Tetragonal Rb2CsIrCl6 from first principles

Rb2CsIrCl6 was built from Rb2NaIrCl6 (I4/m) by replacing Na by Cs.

We optimised the atoms and lattice with plane-wave PBEsol in our DFT code, keeping the symmetry. For comparison we relaxed it with the hybrid HSE06 (our DFT code) and the machine-learned potential PET-MAD-S 1.6.

Computing times, on virtual CPUs of a shared Intel Xeon server
Method | k-points | One run
PBEsol (our DFT code) | 5×5×5 | 72 s on 1 CPU
rMS-RPBEl (VASP) | 5×5×5 | not given
r2SCAN (our DFT code) | 5×5×5 | 2.4 min on 1 CPU
HSE06 (our DFT code) | 3×3×3 | 1.9 min on 2 CPUs
SCAN0 (VASP) | 3×3×3 | not given
PET-MAD-S 1.6 | n/a | under 1 s on 1 CPU
One run is the wall time to compute the 10-atom cell from scratch, at fixed geometry with those k-points, plus any analysis of its bands, orbitals and charges, which differs between methods. Semilocal runs correct the energies, forces and stresses of HSE06 (our DFT code) and SCAN0 (VASP) for a coarse k-mesh, and a single run's time leaves them out.

A machine-learned potential finds that this structure, once disturbed, distorts and gains at least 29 meV per atom. Spin-orbit coupling is left out of the properties listed below, though the crystal holds Ir. The HSE06 k-mesh is coarse, which can put its gap about 0.05 eV off.

The crystal is tetragonal (I4/m). Its primitive cell in fractional coordinates:
a, b, c = 7.695, 7.695, 7.695 Å; α, β, γ = 121.61°, 121.61°, 87.24°
Cs 0 0 0
Cl 0.2898 0.2898 0
Cl 0.7102 0.7102 0
Cl 0.3863 0.2104 0.5967
Cl 0.6137 0.7896 0.4033
Cl 0.2104 0.6137 0.8241
Cl 0.7896 0.3863 0.1759
Rb 0.75 0.25 0.5
Rb 0.25 0.75 0.5
Ir 0.5 0.5 0

Property | PBEsol | HSE06 | PET-MAD-S 1.6
Band gap (eV) | 2.09 | 3.74 | n/a
Formation energy (eV/atom) | −1.441 | −1.542 | −1.646
Volume per atom (Å³) | 31.40 | 33.04 | 32.44
Harmonic-mean hole mass (m_e) | 4.79 | n/a | n/a
Long-wavelength refractive index | 1.75 | n/a | n/a

In PBEsol the valence edge is mainly Ir d and Cl p; the conduction edge is mainly Ir d and Cl p. rMS-RPBEl in the program VASP disagrees on the volume per atom, giving 36.10 Å³. SCAN0 typically makes a semiconductor's gap 0.7 eV too wide. The hybrid SCAN0 in the program VASP disagrees on the band gap, giving 4.89 eV.

At 0 K, PBEsol finds a vibration that is very soft or unstable.